Relaxed structures: YVO4

Films of YVO4 with (001) faces were cut to different thicknesses. Each has the bulk's composition, and bare surfaces. Indices refer to the conventional cell of the ordered crystal (I41/a). The in-plane lattice was held at the bulk's, and all atoms relaxed.

The (001) surface of YVO4 (I41/a), 5.6 Å film, relaxed in r2SCAN (VASP):
12
Lattice="5.0343 0 0 0 5.0343 0 0 0 17.5887" pbc="T T F"
O 1.654 1.366 6.506
O 3.381 3.668 6.506
V 2.517 2.517 7.399
Y 0 0 7.502
O 3.804 1.662 8.268
O 1.231 3.372 8.268
O 1.231 0.855 9.321
O 3.804 4.179 9.321
Y 0 2.517 10.087
V 2.517 0 10.19
O 3.381 1.151 11.082
O 1.654 3.883 11.082

The (001) surface of YVO4 (I41/a), 5.6 Å film, relaxed in PBEsol (Quantum ESPRESSO):
12
Lattice="5.0015 0 0 0 5.0015 0 0 0 17.5887" pbc="T T F"
O 1.643 1.36 6.522
O 3.359 3.641 6.522
V 2.501 2.501 7.418
Y 0 0 7.51
O 3.784 1.645 8.281
O 1.217 3.357 8.281
O 1.217 0.856 9.308
O 3.784 4.146 9.308
Y 0 2.501 10.078
V 2.501 0 10.171
O 3.359 1.141 11.067
O 1.643 3.861 11.067

The (001) surface of YVO4 (I41/a), 8.3 Å film, relaxed in r2SCAN (VASP):
18
Lattice="5.0343 0 0 0 5.0343 0 0 0 20.3701" pbc="T T F"
O 1.659 1.35 6.494
O 3.376 3.684 6.494
V 2.517 2.517 7.381
Y 0 0 7.471
O 3.807 1.692 8.263
O 1.227 3.342 8.263
O 1.251 0.775 9.299
O 3.784 4.26 9.299
V 2.517 0 10.185
Y 0 2.517 10.185
O 3.292 1.267 11.071
O 1.743 3.768 11.071
O 0.825 1.29 12.107
O 4.209 3.744 12.107
Y 2.517 2.517 12.899
V 0 0 12.989
O 3.868 0.858 13.876
O 1.167 4.176 13.876

The (001) surface of YVO4 (I41/a), 8.3 Å film, relaxed in PBEsol (Quantum ESPRESSO):
18
Lattice="5.0015 0 0 0 5.0015 0 0 0 20.3701" pbc="T T F"
O 1.648 1.343 6.523
O 3.353 3.658 6.523
V 2.501 2.501 7.412
Y 0 0 7.493
O 3.789 1.676 8.287
O 1.212 3.326 8.287
O 1.241 0.774 9.3
O 3.761 4.228 9.3
V 2.501 0 10.185
Y 0 2.501 10.185
O 3.275 1.26 11.07
O 1.727 3.742 11.07
O 0.825 1.289 12.083
O 4.176 3.713 12.083
Y 2.501 2.501 12.877
V 0 0 12.958
O 3.844 0.853 13.847
O 1.158 4.149 13.847

The (001) surface of YVO4 (I41/a), 11.1 Å film, relaxed in r2SCAN (VASP):
24
Lattice="5.0343 0 0 0 5.0343 0 0 0 23.1515" pbc="T T F"
O 1.659 1.353 6.484
O 3.375 3.682 6.484
V 2.517 2.517 7.372
Y 0 0 7.464
O 3.804 1.691 8.257
O 1.23 3.343 8.257
O 1.237 0.772 9.287
O 3.798 4.263 9.287
V 2.517 0 10.167
Y 0 2.517 10.154
O 3.25 1.267 11.073
O 1.784 3.767 11.073
O 0.733 1.267 12.079
O 4.301 3.767 12.079
V 0 0 12.984
Y 2.517 2.517 12.997
O 3.754 0.772 13.865
O 1.281 4.263 13.865
O 1.287 1.691 14.894
O 3.747 3.343 14.894
Y 2.517 0 15.688
V 0 2.517 15.779
O 4.176 1.353 16.667
O 0.858 3.682 16.667

The (001) surface of YVO4 (I41/a), 11.1 Å film, relaxed in PBEsol (Quantum ESPRESSO):
24
Lattice="5.0015 0 0 0 5.0015 0 0 0 23.1515" pbc="T T F"
O 1.648 1.345 6.521
O 3.353 3.656 6.521
V 2.501 2.501 7.412
Y 0 0 7.495
O 3.786 1.675 8.29
O 1.216 3.327 8.29
O 1.225 0.771 9.298
O 3.777 4.23 9.298
V 2.501 0 10.176
Y 0 2.501 10.165
O 3.23 1.261 11.081
O 1.772 3.74 11.081
O 0.729 1.261 12.071
O 4.272 3.74 12.071
V 0 0 12.976
Y 2.501 2.501 12.986
O 3.726 0.771 13.853
O 1.276 4.23 13.853
O 1.285 1.675 14.861
O 3.716 3.327 14.861
Y 2.501 0 15.656
V 0 2.501 15.74
O 4.149 1.345 16.63
O 0.853 3.656 16.63
